Crystal record: TiPtNi2 (P4/mmm)

The starting structure is a calculated one from the Alexandria database (agm002358278).

We optimised the atoms and lattice with plane-wave r2SCAN in our DFT code, keeping the symmetry. For comparison we relaxed it with the hybrid HSE06 (our DFT code).

Computing times, on virtual CPUs of a shared AMD EPYC server
Method | k-points | One run
r2SCAN (our DFT code) | 10×10×10 | 29 s on 1 CPU
r2SCAN+SOC (VASP) | 10×10×10 | not given
LAK (VASP) | 10×10×10 | not given
HSE06 (our DFT code) | 8×8×8 | 59 s on 2 CPUs
One run is the wall time to compute the 4-atom cell from scratch, at fixed geometry with those k-points, plus any analysis of its bands, orbitals and charges, which differs between methods.

The properties listed below are for a state with no moment on Ni. The plasma energy is the unscreened one, from the bands' slopes on the Fermi surface, which was sampled on a fine grid of its own, and not on the k-mesh. It is not the plasmon's energy, which is shifted by transitions between bands. Among metals that have been measured, Drude fits to optical data mostly come within 10% of such values for simple and noble metals. They are up to about 40% lower for transition metals and their compounds, and lower still for strongly correlated ones. The mean over directions is a root mean square. Spin-orbit coupling can matter with Pt: in tests on metals with 5d elements, it lowered the plasma energy by 5% typically and 17% at most. The resistivity is only the part that phonons cause in a perfect, ordered crystal, by the Boltzmann equation with harmonic phonons and no thermal expansion. In tests, half of 74 compounds measured 1.1 to 2 times r2SCAN's value, or 1.2 to 2.1 times PBEsol's, in part from their defects. A quarter measured more, carbides often several times as much, and a few about a third less than was computed. Spin-orbit coupling is left out, and can matter with Pt: in tests with Ta, W, Re, Ir and Pt, leaving it out put the resistivity 4 to 36% low. The mean over directions is the inverse of the mean conductivity, and is near a polycrystal's value. HSE06 tends to make a metal's bands too wide and its moments too large, so a GGA is often nearer to measurement.

The crystal is tetragonal (P4/mmm). Its primitive cell in extended XYZ format, in Å:
4
Lattice="3.707 0 0 0 3.707 0 0 0 3.6918" pbc="T T T"
Ti 0 0 0
Ni 0 1.854 1.846
Ni 1.854 0 1.846
Pt 1.854 1.854 0

Property | r2SCAN | HSE06
Formation energy (eV/atom) | −0.667 | −0.665
Volume per atom (Å³) | 12.68 | 12.60
Resistivity from phonons at 300 K (mean over directions), in μΩ cm | 12.5 | n/a
Drude plasma energy (mean over directions), in eV | 2.61 | n/a

It has no band gap in r2SCAN, and the states at the Fermi level are mainly Ti d and Ni d. It has none in HSE06 either.

At 0 K, r2SCAN finds no imaginary vibration in a supercell of 256 atoms.